Computed properties of C6H4F4Cl2N2 (P-1)

This crystal was built from C6H4F4I2N2 (P-1) by replacing I by Cl.

Method
HSE06+D3: hybrid DFT (VASP), gave the structure
r2SCAN+D3(BJ): meta-GGA DFT (our DFT code), relaxed for itself

Computing times, on virtual CPUs of a shared AMD EPYC server
Method | k-points | One run
HSE06+D3 (VASP) | 3×3×2 | not given
r2SCAN+D3(BJ) (our DFT code) | 4×4×3 | 57 s on 1 CPU
r2SCAN+rVV10 (VASP) | 4×4×3 | not given
mTASK (VASP) | 4×4×3 | not given
DD-r2SCANH (VASP) | 2×2×2 | not given
HSE06+BSE (VASP) | 5×4×4 | not given
One run is the wall time to compute the 18-atom cell from scratch, at fixed geometry with those k-points, plus any analysis of its bands, orbitals and charges, which differs between methods. One run of DD-r2SCANH (VASP) leaves out the run for its permittivity. Semilocal runs correct the energies, forces and stresses of HSE06+D3 (VASP) for a coarse k-mesh, and a single run's time leaves them out. The time of a method with +BSE in its name includes its semilocal bands and screening, but not the run whose gap it borrows.

The formation energy's elemental references include diamond-cubic C. HSE06+D3 (VASP): In tests on layered crystals, this functional mostly had a layer's own lattice within 1%, but put the layers 2 to 3% too far apart. The HSE06+D3 k-mesh is coarse, which can put its gap about 0.05 eV off.

Structure
{"space_group": "P-1 (No. 2)", "abc_angstrom": [5.792, 5.861, 7.735], "angles": [105.17, 106.51, 95.59], "sites": [["H", "2i", 0.6466, 0.125, 0.4709], ["H", "2i", 0.2055, 0.5699, 0.6648], ["C", "2i", 0.0086, 0.8805, 0.0251], ["C", "2i", 0.5799, 0.2933, 0.4848], ["C", "2i", 0.3377, 0.5369, 0.5904], ["N", "2i", 0.4166, 0.3294, 0.5752], ["F", "2i", 0.2447, 0.8779, 0.1106], ["F", "2i", 0.072, 0.3041, 0.1367], ["Cl", "2i", 0.164, 0.1541, 0.8299]]}

Stability
At 0 K, rVV10 in our DFT code finds no imaginary vibration at the zone centre.

Properties
Band gap (eV): HSE06+D3 gives 4.63, r2SCAN+D3(BJ) gives 3.33
Formation energy (eV/atom): r2SCAN+D3(BJ) gives −0.568
Volume per atom (Å³): HSE06+D3 gives 13.27, r2SCAN+D3(BJ) gives 12.83
Harmonic-mean electron mass (m_e): HSE06+D3 gives 4.465

In HSE06+D3 the gap is indirect; the valence edge is mainly N p and C p. The hybrid DD-r2SCANH in the program VASP disagrees on the band gap, giving 7.30 eV. Local-orbital rev-vdW-DF2 in the program CP2K has no result, as its relaxation didn't settle in 14 steps. The machine-learned potential SevenNet-0+D3(BJ) has no result, as it relaxes the crystal to another structure. Excitons were added by the Bethe-Salpeter equation (HSE06+BSE, in VASP), on PBEsol bands moved rigidly to the gap of HSE06+D3. In tests, such excitons' binding energies lay up to 35% above those of published calculations. The ions are held still. In a polar crystal their screening weakens the real binding, at times severalfold if it is well under 1 eV. HSE06's gap is often 1 to 3 eV too narrow in a wide-gap crystal, and about 1 eV in a thin film, which puts the excitons too low by as much, and an index up to 15% too high. In HSE06+BSE, the lowest direct exciton's binding energy is 3.21 eV and the lowest bright exciton's energy is 3.73 eV. The binding energy counts from the smallest direct gap, and that exciton is dark or weak.